Relaxed structures: PtInGa

In PtInGa, one In atom in 8 was replaced by Zn or Ag. All runs used one cell of 24 atoms, in which the atoms and the lattice relaxed.

Zn substituting for In in PtInGa (F-43m), 1 in 8, relaxed in PBEsol (VASP):
{"group": "F-43m", "cell": {"a": 12.277}, "sites": [["Ga", "4a", 0, 0, 0], ["Ga", "4b", 0, 0, 0.5], ["Ga", "24g", 0.0039, 0.25, 0.75], ["In", "4c", 0.25, 0.25, 0.25], ["In", "24f", 0, 0, 0.2511], ["Pt", "16e", 0.1249, 0.1249, 0.1249], ["Pt", "16e", 0.1286, 0.1286, 0.6286], ["Zn", "4d", 0.25, 0.25, 0.75]]}

Ag substituting for In in PtInGa (F-43m), 1 in 8, relaxed in PBEsol (VASP):
{"group": "F-43m", "cell": {"a": 12.308}, "sites": [["Ag", "4d", 0.25, 0.25, 0.75], ["Ga", "4a", 0, 0, 0], ["Ga", "4b", 0, 0, 0.5], ["Ga", "24g", 0.0048, 0.25, 0.75], ["In", "4c", 0.25, 0.25, 0.25], ["In", "24f", 0, 0, 0.2491], ["Pt", "16e", 0.1237, 0.1237, 0.6237], ["Pt", "16e", 0.125, 0.125, 0.125]]}
